Relaxed structures: AlP

The amount of Te in AlP was varied, by putting it in place of one P atom in cells of 48, 32 and 16 atoms. In each cell the atoms and the lattice relaxed.

Te substituting for P in AlP (P63mc), 4.17% Te, relaxed in r2SCAN:
{"group": "R3", "cell": {"a": 13.48, "c": 19.073}, "sites": [["Al", "3a", 0, 0, 0.1661], ["Al", "3a", 0, 0, 0.5001], ["Al", "3a", 0, 0, 0.8183], ["Al", "9b", 0.0006, 0.5008, 0.5005], ["Al", "9b", 0.0006, 0.6668, 0.3341], ["Al", "9b", 0.001, 0.5007, 0.1656], ["Al", "9b", 0.0015, 0.166, 0.3334], ["Al", "9b", 0.1469, 0.4801, 0.6714], ["Al", "9b", 0.167, 0.8322, 0.1673], ["Al", "9b", 0.1674, 0.4992, 0.3319], ["P", "3a", 0, 0, 0.2911], ["P", "3a", 0, 0, 0.6254], ["P", "9b", 0.0002, 0.1684, 0.1272], ["P", "9b", 0.0004, 0.6668, 0.7922], ["P", "9b", 0.0004, 0.5009, 0.9587], ["P", "9b", 0.0033, 0.5026, 0.2909], ["P", "9b", 0.1639, 0.4971, 0.4567], ["P", "9b", 0.1663, 0.0002, 0.4584], ["P", "9b", 0.1675, 0.8304, 0.9588], ["Te", "3a", 0, 0, 0.9583]]}

Te substituting for P in AlP (P63mc), 6.25% Te, relaxed in r2SCAN:
32
Lattice="0 -6.7516 -6.3877 0 6.7507 -6.3868 7.7897 -0.0004 -6.3872" pbc="T T T"
Al 5.615 0.981 -15.867
P 3.891 -2.253 -13.565
P 5.825 1.116 -13.53
Al 1.962 -1.115 -12.769
Al 5.832 -1.133 -12.77
Al 3.884 2.256 -12.77
P 3.877 -4.49 -10.385
P 1.971 -1.17 -10.385
P 5.813 -1.103 -10.386
Te 0 2.241 -10.381
P 3.913 2.261 -10.385
P 5.819 5.581 -10.385
Al 3.908 -2.264 -9.558
Al 0 -2.247 -9.599
Al 5.84 1.133 -9.606
Al 3.882 4.487 -9.558
Al 2.175 0.981 -9.48
P 1.978 -5.642 -7.227
P 3.898 -2.252 -7.177
P 0 -2.21 -7.217
P 5.811 1.11 -7.227
P 1.965 1.116 -7.142
P 0 4.53 -7.141
Al 0 -4.501 -6.675
Al 1.958 -1.133 -6.383
Al 5.827 -1.114 -6.382
Al 0 2.256 -6.393
Al 3.906 2.257 -6.383
P 1.977 -1.102 -3.999
P 0 2.253 -3.996
Al 1.949 1.133 -3.219
Al 0 -1.986 -3.096

Te substituting for P in AlP (P63mc), 12.5% Te, relaxed in r2SCAN:
16
Lattice="-3.935 0.0002 -6.415 3.935 0.0002 -6.415 -3.935 -6.8007 0.0002" pbc="T T T"
Te -3.935 -4.526 -10.393
P -1.947 -1.161 -10.444
Al 0 -2.26 -9.632
Al -1.727 -5.815 -9.547
P -5.894 -5.688 -7.207
P -1.976 -5.688 -7.207
P -3.935 -2.241 -7.17
P 0 -2.237 -7.246
Al 0 -4.529 -6.64
Al -3.935 -4.527 -6.442
Al -1.963 -1.138 -6.419
Al 1.963 -1.138 -6.419
P -3.935 -4.504 -4.029
P -1.988 -1.161 -4.029
Al -2.208 -5.815 -3.132
Al 0 -1.977 -3.097
